Relaxed structures: LaZn4

One point defect at a time was put into LaZn4: Zn vacancy (site 1 of 3); Zn vacancy (site 3 of 3); La vacancy. The perfect cell has 30 atoms. Its lattice was held, and the atoms relaxed.

A neutral Zn vacancy (site 1 of 3) in LaZn4 (Cmcm), 30-atom cell, relaxed in r2SCAN:
29
Lattice="3.1495 -5.1109 6.0059 3.1495 5.1109 6.0059 -6.299 0 6.0059" pbc="T T T"
Zn -1.793 0.007 2.977
Zn -0.039 -1.085 4.494
La 0.018 2.39 4.495
Zn 1.825 -0.035 5.935
Zn -4.493 0.001 5.988
Zn -1.803 0.009 5.997
Zn 3.205 -4.009 7.525
La 0 -2.377 7.507
Zn -3.162 -1.514 7.499
Zn 3.162 -1.514 7.516
Zn 0 1.081 7.507
La 3.144 2.716 7.457
Zn 0 3.563 7.507
Zn 1.803 0.009 9.018
Zn 4.493 0.001 9.027
Zn -4.471 -0.036 9.098
Zn -1.825 -0.035 9.079
Zn -0.001 -3.574 10.507
La -3.149 -2.729 10.51
Zn 0.039 -1.085 10.521
Zn 3.15 1.537 10.514
La -0.018 2.39 10.52
Zn -3.149 4.056 10.51
Zn -1.828 -0.036 11.923
Zn 1.793 0.007 12.038
Zn 4.505 0.008 12.049
Zn -0.056 1.102 13.496
La 0.005 -2.395 13.563
Zn 1.794 0.008 14.977

A neutral Zn vacancy (site 1 of 3) in LaZn4 (Cmcm), 30-atom cell, relaxed in PBEsol:
29
Lattice="3.124 -5.0507 5.9467 3.124 5.0507 5.9467 -6.2481 0 5.9467" pbc="T T T"
Zn -1.784 0.015 2.938
Zn -0.043 -1.062 4.449
La 0.008 2.36 4.45
Zn -4.471 -0.01 5.91
Zn -1.795 0.016 5.932
Zn 1.817 -0.014 5.862
La 0 -2.326 7.433
Zn -3.138 -1.496 7.43
Zn 3.138 -1.496 7.436
Zn 0 1.053 7.433
La 3.126 2.68 7.402
Zn 0 3.501 7.433
Zn 3.185 -3.965 7.45
Zn 1.795 0.016 8.935
Zn -4.428 -0.014 9.026
Zn -1.817 -0.014 9.005
Zn 4.471 -0.01 8.956
Zn -0.011 -3.519 10.391
La -3.124 -2.707 10.407
Zn 0.043 -1.062 10.418
Zn 3.135 1.532 10.422
La -0.008 2.36 10.417
Zn -3.124 3.921 10.407
Zn -1.82 -0.014 11.788
Zn 1.784 0.015 11.929
Zn 4.482 0.001 11.93
La -0.002 -2.37 13.411
Zn -0.061 1.085 13.363
Zn 1.766 0.001 14.831

A neutral Zn vacancy (site 3 of 3) in LaZn4 (Cmcm), 30-atom cell, relaxed in r2SCAN:
29
Lattice="3.1495 -5.1109 6.0059 3.1495 5.1109 6.0059 -6.299 0 6.0059" pbc="T T T"
Zn -1.791 0 3.011
Zn 0.037 -1.038 4.524
La 0.026 2.343 4.507
Zn -4.546 -0.028 5.884
Zn -1.805 0.053 5.938
Zn 1.822 -0.019 6.118
Zn 3.161 -4.092 7.485
La -0.033 -2.337 7.509
Zn -3.145 -1.418 7.481
Zn -0.006 1.115 7.493
La 3.154 2.776 7.517
Zn -0.021 3.606 7.493
Zn 3.171 -1.593 7.557
Zn -1.746 -0.008 9.023
Zn 1.797 0.006 8.994
Zn 4.505 0.002 8.995
Zn -0.015 -3.554 10.479
La -3.15 -2.677 10.514
Zn 0.026 -1.087 10.547
Zn -3.136 1.412 10.547
Zn 3.153 1.554 10.503
La -0.041 2.352 10.481
Zn -3.194 3.949 10.462
Zn 1.777 0.042 12.028
Zn 4.484 -0.02 11.97
Zn -1.76 -0.04 12.11
La 0.009 -2.462 13.524
Zn -0.008 1.159 13.538
Zn 1.778 0.004 15.026

A neutral Zn vacancy (site 3 of 3) in LaZn4 (Cmcm), 30-atom cell, relaxed in PBEsol:
29
Lattice="3.124 -5.0507 5.9467 3.124 5.0507 5.9467 -6.2481 0 5.9467" pbc="T T T"
Zn -1.778 0 2.974
Zn 0.096 -0.993 4.43
La 0.015 2.332 4.477
Zn -4.512 -0.037 5.801
Zn -1.782 0.039 5.858
Zn 1.81 -0.025 6.073
La -0.046 -2.29 7.424
Zn -3.157 -1.382 7.431
Zn -0.014 1.092 7.421
La 3.12 2.732 7.426
Zn -0.025 3.549 7.425
Zn 3.206 -4.083 7.466
Zn 3.144 -1.606 7.49
Zn -1.729 -0.016 8.95
Zn 1.785 0.008 8.906
Zn 4.466 0.011 8.898
Zn -0.018 -3.5 10.362
La -3.121 -2.662 10.424
Zn -3.149 1.389 10.422
Zn 3.126 1.559 10.4
La -0.052 2.319 10.381
Zn -3.186 3.895 10.351
Zn 0.042 -1.069 10.451
Zn 4.46 0.001 11.879
Zn 1.765 0.058 11.923
Zn -1.75 -0.048 11.983
La 0.013 -2.439 13.385
Zn -0.014 1.162 13.404
Zn 1.75 0.004 14.87

A neutral La vacancy in LaZn4 (Cmcm), 30-atom cell, relaxed in r2SCAN:
29
Lattice="3.1495 -5.1109 6.0059 3.1495 5.1109 6.0059 -6.299 0 6.0059" pbc="T T T"
Zn -1.84 0.024 2.893
Zn -0.128 -1.062 4.488
La -0.051 2.365 4.461
Zn 1.791 -0.013 5.912
Zn -4.516 -0.017 5.967
Zn -1.845 0.016 6.06
Zn 3.168 -4.015 7.426
Zn 3.161 -1.528 7.42
La 0 -2.332 7.507
Zn 0 1.055 7.507
La 3.166 2.723 7.516
Zn 0 3.504 7.507
Zn -3.161 -1.528 7.595
Zn 1.845 0.016 8.955
Zn 4.516 -0.017 9.048
Zn -4.512 -0.005 9.087
Zn -1.791 -0.013 9.103
Zn -0.015 -3.58 10.492
Zn 0.128 -1.062 10.527
Zn 3.165 1.531 10.529
Zn -3.149 1.584 10.51
Zn -3.149 4.057 10.51
La 0.051 2.365 10.554
Zn -1.787 -0.005 11.934
Zn 4.505 -0.025 12.016
Zn 1.84 0.024 12.122
La -0.016 -2.388 13.505
Zn -0.019 1.096 13.595
Zn 1.793 -0.025 15.011

A neutral La vacancy in LaZn4 (Cmcm), 30-atom cell, relaxed in PBEsol:
29
Lattice="3.124 -5.0507 5.9467 3.124 5.0507 5.9467 -6.2481 0 5.9467" pbc="T T T"
Zn -1.831 0.027 2.871
Zn -0.128 -1.043 4.44
La -0.056 2.335 4.416
Zn -4.47 -0.025 5.924
Zn 1.774 -0.01 5.851
Zn -1.835 0.018 5.998
Zn 3.131 -1.531 7.336
Zn 3.138 -3.981 7.355
La 0 -2.299 7.433
Zn 0 1.027 7.433
La 3.134 2.692 7.435
Zn 0 3.444 7.433
Zn -3.131 -1.531 7.53
Zn 1.835 0.018 8.869
Zn 4.47 -0.025 8.943
Zn -4.481 0.005 8.988
Zn -1.774 -0.01 9.016
Zn -0.03 -3.517 10.391
Zn 0.128 -1.043 10.427
Zn 3.154 1.534 10.422
Zn -3.124 1.584 10.407
Zn -3.124 4.027 10.407
La 0.056 2.335 10.451
Zn -1.767 0.005 11.826
Zn 4.462 -0.03 11.898
Zn 1.831 0.027 11.996
La -0.01 -2.359 13.378
Zn -0.014 1.069 13.459
Zn 1.786 -0.03 14.862
